Relaxed structures: TiCo6Si5

One point defect at a time was put into TiCo6Si5: Si vacancy (8-fold site); Si vacancy (12-fold site). The perfect cell has 48 atoms. Its lattice was held, and the atoms relaxed.

TiCo6Si5 (P2/m), spin-polarized, relaxed in PBEsol:
{"group": "P2/m", "cell": {"a": 5.372, "b": 2.7, "c": 9.293, "beta": 106.8}, "sites": [["Co", "1c", 0, 0, 0.5], ["Co", "1g", 0.5, 0, 0.5], ["Co", "2m", 0.1485, 0, 0.8128], ["Co", "2m", 0.3367, 0, 0.1875], ["Si", "1b", 0, 0.5, 0], ["Si", "2n", 0.1718, 0.5, 0.3435], ["Si", "2n", 0.3327, 0.5, 0.6659], ["Ti", "1e", 0.5, 0.5, 0]]}

TiCo6Si5 (P2/m), spin-polarized, relaxed in r2SCAN (doubtful):
{"group": "P2/m", "cell": {"a": 5.6, "b": 2.781, "c": 8.862, "beta": 108.42}, "sites": [["Co", "1c", 0, 0, 0.5], ["Co", "1g", 0.5, 0, 0.5], ["Co", "2m", 0.1471, 0, 0.8216], ["Co", "2m", 0.3264, 0, 0.1789], ["Si", "1b", 0, 0.5, 0], ["Si", "2n", 0.1708, 0.5, 0.3416], ["Si", "2n", 0.3344, 0.5, 0.6695], ["Ti", "1e", 0.5, 0.5, 0]]}

A neutral Si vacancy (8-fold site) in TiCo6Si5 (P2/m), 48-atom cell, spin-polarized, relaxed in PBEsol:
47
Lattice="5.3721 0 5.3997 -5.3721 0 5.3997 2.686 -8.8966 0" pbc="T T T"
Si 2.681 -5.828 1.35
Si -0.002 -3.066 1.35
Si 0.011 -0.013 1.35
Co 1.388 -7.239 2.703
Co 3.99 -7.221 2.696
Co 4.008 -4.479 2.725
Co -1.34 -4.432 2.696
Co 1.335 -4.44 2.7
Co -1.298 -1.681 2.696
Co 1.302 -1.699 2.694
Si 2.686 -8.896 4.033
Si 0 -5.922 4.047
Si -2.686 -2.972 4.047
Ti 2.687 -0.028 4.036
Si 5.372 -5.922 4.052
Si 2.686 -5.828 4.054
Si 0.001 -3.059 4.128
Si 2.686 -2.972 4.053
Ti -2.685 -0.028 4.064
Co -1.382 -7.221 5.403
Co 1.383 -7.227 5.409
Co 3.982 -7.25 5.402
Co 6.76 -7.239 5.396
Co -1.364 -4.479 5.374
Co 1.368 -4.472 5.379
Co 4.032 -4.432 5.404
Co 6.707 -4.44 5.399
Co -4.07 -1.699 5.406
Co 4.074 -1.681 5.404
Co -1.3 -1.625 5.388
Co 1.298 -1.605 5.385
Ti -0.004 -8.894 6.75
Si 0.003 -5.855 6.75
Si 5.368 -5.923 6.75
Si 2.692 -5.834 6.75
Si -2.596 -2.976 6.75
Si 2.595 -2.964 6.75
Si -0.011 -0.058 6.75
Ti 2.69 -0.009 6.75
Co 1.383 -7.227 8.09
Co 3.982 -7.25 8.097
Co 1.368 -4.472 8.12
Co -1.3 -1.625 8.111
Co 1.298 -1.605 8.114
Si 2.686 -5.828 9.445
Si 0.001 -3.059 9.371
Si 2.686 -8.896 9.466

A neutral Si vacancy (8-fold site) in TiCo6Si5 (P2/m), 48-atom cell, spin-polarized, relaxed in r2SCAN (doubtful):
47
Lattice="5.6002 0 5.5619 -5.6002 0 5.5619 2.8001 -8.408 0" pbc="T T T"
Co 1.387 -4.204 0.013
Si 2.813 -5.519 1.39
Si -0.001 -2.869 1.39
Si 0.001 -0.003 1.39
Co 1.467 -6.915 2.778
Co 4.136 -6.921 2.778
Co -1.387 -4.204 2.769
Co 1.387 -4.204 2.768
Co 4.168 -4.225 2.814
Co -1.333 -1.498 2.768
Co 1.336 -1.499 2.768
Si 0 -5.611 4.182
Si 5.6 -5.611 4.16
Si 2.8 -5.526 4.171
Si 0 -2.868 4.238
Si -2.8 -2.792 4.17
Si 2.8 -2.792 4.173
Ti -2.801 -0.012 4.172
Si 0 -0.01 4.172
Ti 2.8 -0.012 4.17
Co -1.432 -4.225 5.529
Co 1.432 -4.224 5.528
Co -1.36 -1.465 5.53
Co 1.357 -1.463 5.529
Co -1.464 -6.921 5.565
Co 1.467 -6.917 5.561
Co 4.131 -6.908 5.56
Co 7.067 -6.915 5.565
Co 4.213 -4.204 5.574
Co -4.264 -1.499 5.575
Co 4.267 -1.498 5.574
Si 5.597 -5.623 6.952
Si 0.003 -5.546 6.952
Si 2.787 -5.527 6.952
Si -2.719 -2.786 6.952
Si 2.719 -2.788 6.952
Si -0.001 -0.078 6.952
Ti -2.787 0 6.952
Ti 2.787 -0.01 6.952
Co 1.467 -6.917 8.344
Co 4.131 -6.908 8.344
Co 1.432 -4.224 8.377
Co -1.36 -1.465 8.375
Co 1.357 -1.463 8.376
Si 2.8 -5.526 9.734
Si 0 -2.868 9.667
Si 0 -0.01 9.733

A neutral Si vacancy (12-fold site) in TiCo6Si5 (P2/m), 48-atom cell, spin-polarized, relaxed in PBEsol:
47
Lattice="5.3721 0 5.3997 -5.3721 0 5.3997 2.686 -8.8966 0" pbc="T T T"
Si 2.679 -5.897 1.354
Si 0.011 -3.043 1.354
Co 4.026 -4.548 2.668
Co -1.369 -4.447 2.729
Co 1.367 -4.421 2.736
Co -1.331 -1.79 2.741
Co 3.986 -7.203 2.765
Co 1.351 -7.103 2.75
Co 1.314 -1.748 2.755
Si -0.095 -0.015 3.651
Ti -0.076 -8.892 3.96
Si 5.398 -5.915 3.995
Si 2.713 -2.977 4.01
Ti 5.296 -8.892 4.147
Si 0.025 -5.915 4.112
Si 2.643 -5.853 4.142
Si -2.659 -2.977 4.096
Si -0.045 -3.039 4.139
Co -1.386 -7.203 5.342
Co 1.418 -7.519 5.415
Co 6.723 -7.103 5.356
Co -1.346 -4.548 5.439
Co -4.005 -4.421 5.37
Co 4.003 -4.447 5.378
Co 4.041 -1.79 5.366
Co -4.058 -1.748 5.352
Co 1.324 -1.673 5.441
Co -1.272 -1.369 5.413
Co 4.038 -7.141 5.453
Co 1.297 -4.373 5.451
Si 2.875 -8.87 6.753
Ti 5.601 -8.878 6.753
Si 0.064 -6.034 6.753
Si 2.594 -5.887 6.753
Si 5.388 -5.834 6.753
Si -0.114 -2.976 6.753
Si 2.68 -2.989 6.753
Si -2.617 -2.916 6.753
Ti -2.921 -0.009 6.753
Co 1.418 -7.519 8.091
Co 4.038 -7.141 8.053
Co 1.297 -4.373 8.056
Co 1.324 -1.673 8.066
Co -1.272 -1.369 8.093
Si 2.643 -5.853 9.364
Si -0.045 -3.039 9.367
Si -0.095 -0.015 9.856
